Computed properties of Pd3PtGe2 (C2/c)

The starting structure is a calculated one from the Alexandria database (agm003421704).

How was it computed?
Our DFT code relaxed the cell in r2SCAN, with our DFT code's soft PAW datasets, plane waves to 500 eV, Gaussian smearing of 0.1 eV. That geometry also served for the hybrid HSE06 (our DFT code). A copy was also relaxed with PBEsol (our DFT code).

Computing times, on virtual CPUs of a shared AMD EPYC server
Method | k-points | One run
r2SCAN (our DFT code) | 7×7×9 | 2.2 min on 2 CPUs
r2SCAN (VASP) | 7×7×9 | not given
PBEsol (our DFT code) | 7×7×9 | 93 s on 2 CPUs
mBEEF (VASP) | 7×7×9 | not given
HSE06 (our DFT code) | 7×7×9 | 78 s on 16 CPUs
HSEsol (our DFT code) | 7×7×9 | 82 s on 16 CPUs
One run is the wall time to compute the 12-atom cell from scratch, at fixed geometry with those k-points, plus any analysis of its bands, orbitals and charges, which differs between methods.

To within 0.02 Å, the relaxed crystal has the higher symmetry Ibam. In a test of crystals so near a higher symmetry, about one in twenty had stopped over 1 meV per atom short of its minimum. HSE06 tends to make a metal's bands too wide and its moments too large, so a GGA is often nearer to measurement. The density of states is a broadened average over interpolated bands, and can be 20% or more from the value at the Fermi level itself.

What does the calculation predict?
Property | Method and value
Formation energy (eV/atom) | r2SCAN gives −0.477, PBEsol gives −0.503
Volume per atom (Å³) | r2SCAN gives 15.70, PBEsol gives 15.37
Bulk modulus (GPa) | PBEsol gives 179
Density of states within 0.4 eV of E_F (states/eV per atom) | r2SCAN gives 0.19, HSE06 gives 0.15, PBEsol gives 0.20
Shear modulus (GPa) | PBEsol gives 37
Debye temperature from elasticity (K) | PBEsol gives 240

It has no band gap in r2SCAN. It has none in HSE06 or HSEsol either.

What is known of its stability?
At 0 K, PBEsol finds no imaginary vibration at the zone centre, though the machine-learned potential SevenNet-0 finds it unstable against strain.

Where are the atoms?
data_Pd3PtGe2
_symmetry_space_group_name_H-M 'C2/c'
_symmetry_Int_Tables_number 15
_cell_length_a 7.672
_cell_length_b 12.797
_cell_length_c 5.417
_cell_angle_alpha 90
_cell_angle_beta 134.89
_cell_angle_gamma 90
loop_
_atom_site_label
_atom_site_fract_x
_atom_site_fract_y
_atom_site_fract_z
Ge1 0.2529 0.1292 0.2527
Pd1 0 0.0001 0.25
Pd2 0.2569 0.3166 0.2571
Pt1 0 0.5 0.25